Relaxed structures: Y5ZrSb6

One point defect at a time was put into Y5ZrSb6: Y vacancy (site 1 of 3); Y vacancy (site 2 of 3); Zr-on-Y antisite (site 2 of 3). The perfect cell has 36 atoms. Its lattice was held, and the atoms relaxed.

Y5ZrSb6 (C2/m), relaxed in r2SCAN+D3(BJ)-ATM:
{"group": "C2/m", "cell": {"a": 7.487, "b": 12.958, "c": 7.48, "beta": 109.54}, "sites": [["Sb", "4i", 0.2414, 0.5, 0.2527], ["Sb", "8j", 0.2432, 0.3376, 0.7435], ["Y", "2a", 0, 0, 0], ["Y", "4g", 0, 0.3296, 0], ["Y", "4h", 0, 0.1654, 0.5], ["Zr", "2d", 0, 0.5, 0.5]]}

A neutral Y vacancy (site 1 of 3) in Y5ZrSb6 (C2/m), 36-atom cell, relaxed in r2SCAN:
{"group": "C2/m", "cell": {"a": 14.376, "b": 13.013, "c": 12.279, "beta": 115.22}, "sites": [["Sb", "4i", 0.0002, 0, 0.2583], ["Sb", "4i", 0.1629, 0.5, 0.0751], ["Sb", "4i", 0.1677, 0.5, 0.5894], ["Sb", "8j", 0.0046, 0.3376, 0.7526], ["Sb", "8j", 0.1631, 0.1626, 0.5816], ["Sb", "8j", 0.1692, 0.1578, 0.0857], ["Y", "4g", 0, 0.3248, 0], ["Y", "4h", 0, 0.3336, 0.5], ["Y", "4i", 0.166, 0.5, 0.332], ["Y", "8j", 0.1648, 0.168, 0.331], ["Y", "8j", 0.1675, 0.1657, 0.8359], ["Zr", "2c", 0, 0, 0.5], ["Zr", "4i", 0.1722, 0.5, 0.8366]]}

A neutral Y vacancy (site 1 of 3) in Y5ZrSb6 (C2/m), 36-atom cell, relaxed in PBEsol:
{"group": "C2/m", "cell": {"a": 14.168, "b": 12.835, "c": 12.105, "beta": 115.2}, "sites": [["Sb", "4i", 0.0012, 0, 0.7453], ["Sb", "4i", 0.1627, 0.5, 0.0755], ["Sb", "4i", 0.1685, 0.5, 0.5894], ["Sb", "8j", 0.0051, 0.3374, 0.7526], ["Sb", "8j", 0.163, 0.1628, 0.5816], ["Sb", "8j", 0.1654, 0.1548, 0.0835], ["Y", "4g", 0, 0.3253, 0], ["Y", "4h", 0, 0.3342, 0.5], ["Y", "4i", 0.166, 0.5, 0.3323], ["Y", "8j", 0.1647, 0.1689, 0.3315], ["Y", "8j", 0.1693, 0.1671, 0.8364], ["Zr", "2c", 0, 0, 0.5], ["Zr", "4i", 0.171, 0.5, 0.8358]]}

A neutral Y vacancy (site 2 of 3) in Y5ZrSb6 (C2/m), 36-atom cell, relaxed in r2SCAN:
35
Lattice="-1.2478 -6.5067 -7.0787 -1.2478 6.5067 -7.0787 10.0309 0 -7.0816" pbc="T T T"
Y 6.279 -2.143 -17.699
Y 6.279 2.149 -17.699
Sb 0.112 -0.027 -15.93
Sb 7.603 0.011 -15.944
Y 4.988 -4.273 -14.166
Y -2.448 -0.018 -14.151
Y 4.976 -0.018 -14.165
Y 5.026 4.3 -14.153
Sb -1.166 -2.108 -12.356
Sb 2.416 -0.027 -12.386
Sb 2.569 -4.408 -12.335
Sb 6.31 -2.107 -12.343
Sb -1.209 2.127 -12.342
Sb 6.305 2.102 -12.347
Y 3.738 -2.154 -10.653
Zr 0.044 -0.018 -10.657
Zr 7.527 0.019 -10.62
Y 3.735 2.164 -10.6
Y 0.038 4.353 -10.585
Zr 3.731 6.489 -10.581
Sb 4.985 -4.38 -8.896
Sb 1.23 -2.108 -8.882
Sb 8.744 -2.107 -8.898
Sb 5.096 -0.004 -8.883
Sb 1.207 2.099 -8.903
Sb 8.75 2.102 -8.894
Sb 4.942 4.399 -8.882
Y 2.512 -4.327 -7.08
Y -1.25 -2.207 -7.085
Y 2.512 0.048 -7.08
Y -1.212 2.234 -7.072
Sb 3.793 -2.108 -5.277
Sb -0.072 -0.004 -5.277
Sb 7.451 0.011 -5.297
Y 1.288 2.164 -3.559

A neutral Y vacancy (site 2 of 3) in Y5ZrSb6 (C2/m), 36-atom cell, relaxed in PBEsol:
35
Lattice="-1.2309 -6.4177 -6.9764 -1.2309 6.4177 -6.9764 9.8911 0 -6.9786" pbc="T T T"
Y 6.191 -2.115 -17.443
Y 6.191 2.12 -17.443
Sb 0.135 -0.069 -15.656
Sb 7.499 0.01 -15.71
Y 4.923 -4.209 -13.96
Y 8.658 -2.185 -13.959
Y 4.916 -0.017 -13.967
Y 4.955 4.232 -13.951
Y -2.425 -0.017 -13.94
Sb 2.356 -0.069 -12.251
Sb 2.504 -4.302 -12.185
Sb -1.109 -2.083 -12.181
Sb 6.219 -2.081 -12.165
Sb -1.191 2.098 -12.158
Sb 6.215 2.079 -12.168
Y 3.693 -2.119 -10.49
Zr 0.045 -0.001 -10.486
Zr 7.422 0.015 -10.466
Y 3.678 2.109 -10.47
Y 0.029 4.298 -10.44
Sb 4.913 -4.319 -8.772
Sb 1.212 -2.081 -8.755
Sb 8.625 -2.081 -8.768
Sb 8.629 2.079 -8.765
Sb 4.831 4.334 -8.75
Sb 5.022 -0.002 -8.748
Sb 1.218 2.116 -8.746
Y 2.476 -4.246 -6.977
Y 2.476 0.039 -6.977
Y -1.201 2.208 -6.971
Sb 3.741 -2.081 -5.199
Sb -0.069 -0.002 -5.206
Sb 7.345 0.01 -5.223
Zr 4.908 -0.001 -3.469
Y 1.275 2.109 -3.484

A neutral Zr-on-Y antisite (site 2 of 3) in Y5ZrSb6 (C2/m), 36-atom cell, relaxed in r2SCAN:
36
Lattice="-1.2478 -6.5067 -7.0787 -1.2478 6.5067 -7.0787 10.0309 0 -7.0816" pbc="T T T"
Y 6.279 -2.154 -17.699
Y 6.279 2.152 -17.699
Sb 0.117 -0.062 -15.894
Sb 7.608 0.002 -15.947
Y 5.01 -4.28 -14.168
Y 5.019 -0.009 -14.17
Y 5.023 4.289 -14.16
Y -2.491 -0.009 -14.147
Sb -1.133 -2.111 -12.353
Sb 2.411 -0.062 -12.422
Sb 6.308 -2.113 -12.347
Sb -1.203 2.109 -12.338
Sb 6.309 2.109 -12.344
Y 3.766 -2.155 -10.625
Zr 0.028 0.028 -10.595
Zr 7.527 0 -10.62
Y 3.747 2.126 -10.643
Sb 4.979 -4.398 -8.9
Sb 1.227 -2.11 -8.895
Sb 8.746 -2.113 -8.894
Sb 5.088 0.001 -8.876
Sb 8.745 2.109 -8.897
Sb 4.909 4.396 -8.885
Sb 1.263 2.173 -8.845
Y 2.512 -4.287 -7.08
Y -1.247 -2.218 -7.078
Y 2.512 0.007 -7.08
Y -1.234 2.227 -7.07
Zr 2.512 4.284 -7.08
Sb 3.797 -2.11 -5.264
Sb -0.064 0.001 -5.283
Sb 7.446 0.002 -5.293
Sb 3.76 2.173 -5.314
Zr 4.995 0.028 -3.565
Y 1.258 -2.155 -3.535
Y 1.277 2.126 -3.516

A neutral Zr-on-Y antisite (site 2 of 3) in Y5ZrSb6 (C2/m), 36-atom cell, relaxed in PBEsol:
36
Lattice="-1.2309 -6.4177 -6.9764 -1.2309 6.4177 -6.9764 9.8911 0 -6.9786" pbc="T T T"
Y 6.191 -2.12 -17.443
Y 6.191 2.119 -17.443
Sb 0.117 -0.062 -15.658
Sb 7.501 0.005 -15.706
Y 4.939 -4.21 -13.967
Y 4.946 -0.012 -13.967
Y 4.953 4.222 -13.956
Y -2.455 -0.012 -13.94
Sb 2.478 -4.272 -12.212
Sb -1.115 -2.084 -12.164
Sb 6.219 -2.087 -12.167
Sb 2.374 -0.062 -12.25
Sb -1.187 2.082 -12.158
Sb 6.221 2.08 -12.164
Sb 2.514 4.335 -12.161
Y 3.714 -2.12 -10.469
Zr 7.422 -0.003 -10.466
Y 3.693 2.087 -10.494
Zr 0.028 0.037 -10.432
Sb 4.909 -4.335 -8.773
Sb 1.208 -2.082 -8.769
Sb 8.625 -2.087 -8.766
Sb 8.623 2.08 -8.769
Sb 4.837 4.333 -8.767
Sb 5.017 0.002 -8.739
Sb 1.244 2.146 -8.719
Y 2.476 -4.218 -6.977
Y -1.231 -2.196 -6.975
Y 2.476 0.006 -6.977
Y -1.217 2.207 -6.963
Zr 2.476 4.211 -6.977
Sb -0.064 0.002 -5.215
Sb 7.343 0.005 -5.227
Y 1.239 -2.12 -3.485
Zr 4.925 0.037 -3.522
Y 1.26 2.087 -3.46

A neutral Zr-on-Y antisite (site 2 of 3) in Y5ZrSb6 (C2/m), 36-atom cell, relaxed in r2SCAN+D3(BJ)-ATM:
36
Lattice="-1.2426 -6.4788 -7.0488 -1.2426 6.4788 -7.0488 9.9874 0 -7.0514" pbc="T T T"
Y 6.252 -2.144 -17.624
Y 6.252 2.143 -17.624
Sb 7.574 0.003 -15.878
Sb 0.115 -0.061 -15.826
Y 4.988 -4.26 -14.109
Y -2.481 -0.009 -14.086
Y 4.997 -0.009 -14.111
Y 5.001 4.269 -14.101
Sb 2.402 -0.061 -12.371
Sb -1.129 -2.103 -12.299
Sb 6.28 -2.105 -12.295
Sb -1.199 2.101 -12.286
Sb 6.281 2.101 -12.292
Y 3.749 -2.145 -10.579
Zr 7.494 0 -10.575
Y 3.73 2.116 -10.599
Zr 0.028 0.029 -10.549
Sb 4.958 -4.378 -8.862
Sb 1.222 -2.102 -8.857
Sb 8.709 -2.105 -8.856
Sb 8.708 2.101 -8.859
Sb 5.065 0.001 -8.837
Sb 1.257 2.164 -8.808
Sb 4.888 4.376 -8.849
Y 2.501 -4.267 -7.05
Y -1.242 -2.21 -7.048
Y 2.501 0.007 -7.05
Y -1.229 2.219 -7.039
Zr 2.501 4.264 -7.05
Sb -0.063 0.001 -5.263
Sb 7.415 0.003 -5.273
Sb 3.744 2.164 -5.291
Sb 3.78 -2.102 -5.242
Zr 4.973 0.029 -3.551
Y 1.252 -2.145 -3.52
Y 1.271 2.116 -3.5
